Monoclinic Mg2CoCu3O6 from first principles

This crystal was built from MgCu2O3 (Pmmn) by replacing 25% of the Cu by Co in an ordered pattern.

How was it computed?
r2SCAN: meta-GGA DFT (our DFT code), gave the structure
PBEsol: plane-wave DFT (our DFT code), relaxed for itself
PET-OMat-S: machine-learned potential, relaxed for itself

Computing times, on virtual CPUs of a shared AMD EPYC server
Method | k-points | One run
r2SCAN (our DFT code) | 8×4×11 | 7.1 min on 4 CPUs
r2SCAN (VASP) | 8×4×11 | not given
PBEsol (our DFT code) | 8×4×11 | 5 min on 2 CPUs
HSE06 (our DFT code) | 8×4×10 | 9.9 min on 12 CPUs
HSE06 (VASP) | 5×2×6 | not given
PET-OMat-S | n/a | under 1 s on 1 CPU
One run is the wall time to compute the 12-atom cell from scratch, at fixed geometry with those k-points, plus any analysis of its bands, orbitals and charges, which differs between methods.

r2SCAN tends to overstate a metal's moments. r2SCAN often misses the gap of magnetic compounds like this one. Bulk Mg2CoCu3O6 was computed with parallel spins. At its relaxed geometry under PBEsol, the lower of two antiparallel starts ends within 15 meV per magnetic atom, so the true order is left open. That test may not hold for r2SCAN, which finds much larger moments.

What does the calculation predict?
Formation energy (eV/atom): r2SCAN gives −1.486
Spin moment per atom (μB): r2SCAN gives 0.46, PBEsol gives 0.13
Volume per atom (Å³): r2SCAN gives 9.80, PET-OMat-S gives 10.24
Bulk modulus (GPa): PET-OMat-S gives 84

It has no band gap in r2SCAN, and the states at the Fermi level are mainly O p, Cu d and Co d. PBEsol+DMFT in the program w2dynamics has no result, as it moved more charge than its fixed density allows.

What is known of its stability?
At 0 K, PET-OMat-S finds no imaginary vibration in a supercell of 48 atoms.

Where are the atoms?
The crystal is monoclinic (Pm). Its primitive cell in extended XYZ format, in Å:
12
Lattice="4.0531 0 0 0 9.3395 0.3512 0 0.1208 3.1125" pbc="T T T"
O 0 4.613 1.95
O 2.027 0.127 1.356
O 0 8.075 3.096
O 2.027 6.057 0.585
O 0 1.643 2.597
O 2.027 3.189 0.571
Mg 0 0.068 1.11
Mg 2.027 4.741 2.183
Co 0 3.104 0.724
Cu 2.027 1.658 2.553
Cu 0 6.227 0.851
Cu 2.027 7.92 2.854